Computed properties of Na2I3Br (C2/m)

This crystal was built from KBr2 (C2/m) by replacing 75% of the Br by I in an ordered pattern, then replacing K by Na.

Method
The geometry is from PBEsol (GPAW, 500 eV cutoff) under symmetry constraints. Single-point runs followed with the hybrid HSE06 (Quantum ESPRESSO) and TASK (VASP).

Computing times, on virtual CPUs of a shared Intel Xeon server
Method | k-points | One run
PBEsol (GPAW) | 6×6×2 | 59 s on 2 CPUs
TASK (VASP) | 6×6×2 | not given
HSE06 (Quantum ESPRESSO) | 4×4×1 | not given
DD-RSH-CAM (VASP) | 4×4×1 | not given
One run is the wall time to compute the 6-atom cell from scratch, at fixed geometry with those k-points, plus any analysis of its bands, orbitals and charges, which differs between methods. One run of DD-RSH-CAM (VASP) leaves out the run for its permittivity.

The HSE06 k-mesh misses a band edge, which was reached by a step of 0.57 eV along the PBEsol bands. Spin-orbit coupling is left out of the properties listed below, though the crystal holds I. The formation energy's elemental references include the Br2 molecule and the I2 molecule. TASK is a meta-GGA for band gaps, whose exchange depends strongly on the kinetic energy density, with LDA correlation.

Properties
Property | Method and value
Band gap (eV) | PBEsol gives 1.50, HSE06 gives 2.50, TASK gives 2.28
Formation energy (eV/atom) | PBEsol gives −1.020
Volume per atom (Å³) | PBEsol gives 38.66
Harmonic-mean electron mass (m_e) | PBEsol gives 0.362

In PBEsol the gap is indirect; the valence edge is mainly I p and Br p; the conduction edge is mainly Br p and I p. The hybrid DD-RSH-CAM in the program VASP disagrees on the band gap, giving 3.43 eV. Local-orbital LDA in the program SIESTA has no result, as its relaxation didn't settle in 14 steps. r2SCAN in the program VASP has no result, as its relaxation didn't settle in 14 steps.

Structure
{"space_group": "C2/m (No. 12)", "abc_angstrom": [8.373, 4.628, 12.606], "angles": [90, 108.25, 90], "sites": [["Na", "4i", 0.2442, 0, 0.6507], ["Br", "2a", 0, 0, 0], ["I", "2d", 0, 0.5, 0.5], ["I", "4i", 0.0254, 0, 0.2212]]}

Na has 6 I at 3.12 to 3.28 Å.